Relaxed structures: GaTe

Sheets with different numbers of (0001) layers were taken from layered GaTe, stacked as in the bulk. Each sheet stands free in vacuum, and its atoms and in-plane lattice relaxed.

GaTe (R3m), relaxed in LDA (GPAW):
{"group": "R3m", "cell": {"a": 4.026, "c": 24.462}, "sites": [["Ga", "3a", 0, 0, 0.049], ["Ga", "3a", 0, 0, 0.9505], ["Te", "3a", 0, 0, 0.2326], ["Te", "3a", 0, 0, 0.4338]]}

GaTe (R3m), relaxed in optB88-vdW (CP2K):
{"group": "R3m", "cell": {"a": 4.166, "c": 25.438}, "sites": [["Ga", "3a", 0, 0, 0.0486], ["Ga", "3a", 0, 0, 0.951], ["Te", "3a", 0, 0, 0.234], ["Te", "3a", 0, 0, 0.4324]]}

A sheet of GaTe (R3m), 1 layer, relaxed in r2SCAN+D3(BJ) (VASP):
4
Lattice="4.0674 0 0 -2.0337 3.5225 0 0 0 17.9946" pbc="T T F"
Te 0 2.348 6.521
Ga 0 0 7.783
Ga 0 0 10.209
Te 0 2.348 11.47

A sheet of GaTe (R3m), 1 layer, relaxed in LDA (GPAW):
4
Lattice="4.0092 0 0 -2.0046 3.4721 0 0 0 17.9946" pbc="T T F"
Te 0 2.315 6.531
Ga 0 0 7.793
Ga 0 0 10.199
Te 0 2.315 11.46

A sheet of GaTe (R3m), 1 layer, relaxed in optB88-vdW (CP2K):
4
Lattice="4.149 0 0 -2.0745 3.5931 0 0 0 17.9946" pbc="T T F"
Te 0 2.395 6.452
Ga 0 0 7.745
Ga 0 0 10.246
Te 0 2.395 11.539

A sheet of GaTe (R3m), 2 layers, relaxed in r2SCAN+D3(BJ) (VASP):
8
Lattice="4.0688 0 0 -2.0344 3.5237 0 0 0 26.2555" pbc="T T F"
Te 0 2.349 6.403
Ga 0 0 7.663
Ga 0 0 10.09
Te 0 2.349 11.35
Te 0 0 14.904
Ga 2.034 1.175 16.163
Ga 2.034 1.175 18.59
Te 0 0 19.85

A sheet of GaTe (R3m), 2 layers, relaxed in LDA (GPAW):
8
Lattice="4.0169 0 0 -2.0084 3.4787 0 0 0 26.2555" pbc="T T F"
Te 0 2.319 6.567
Ga 0 0 7.825
Ga 0 0 10.232
Te 0 2.319 11.495
Te 0 0 14.76
Ga 2.008 1.16 16.02
Ga 2.008 1.16 18.427
Te 0 0 19.684

A sheet of GaTe (R3m), 2 layers, relaxed in optB88-vdW (CP2K):
8
Lattice="4.154 0 0 -2.077 3.5975 0 0 0 26.2555" pbc="T T F"
Te 0 2.398 6.267
Ga 0 0 7.556
Ga 0 0 10.043
Te 0 2.398 11.338
Te 0 0 14.912
Ga 2.077 1.199 16.206
Ga 2.077 1.199 18.7
Te 0 0 19.989

A sheet of GaTe (R3m), 3 layers, relaxed in r2SCAN+D3(BJ) (VASP):
12
Lattice="4.0699 0 0 -2.035 3.5247 0 0 0 34.5164" pbc="T T F"
Te 0 2.35 6.308
Ga 0 0 7.567
Ga 0 0 9.994
Te 0 2.35 11.252
Te 0 0 14.786
Ga 2.035 1.175 16.043
Ga 2.035 1.175 18.468
Te 0 0 19.725
Te 2.035 1.175 23.264
Ga 0 2.35 24.52
Ga 0 2.35 26.948
Te 2.035 1.175 28.207

A sheet of GaTe (R3m), 3 layers, relaxed in LDA (GPAW):
12
Lattice="4.0208 0 0 -2.0104 3.4821 0 0 0 34.5164" pbc="T T F"
Te 0 2.321 6.613
Ga 0 0 7.869
Ga 0 0 10.277
Te 0 2.321 11.539
Te 0 0 14.794
Ga 2.01 1.161 16.052
Ga 2.01 1.161 18.461
Te 0 0 19.723
Te 2.01 1.161 22.976
Ga 0 2.321 24.235
Ga 0 2.321 26.643
Te 2.01 1.161 27.899
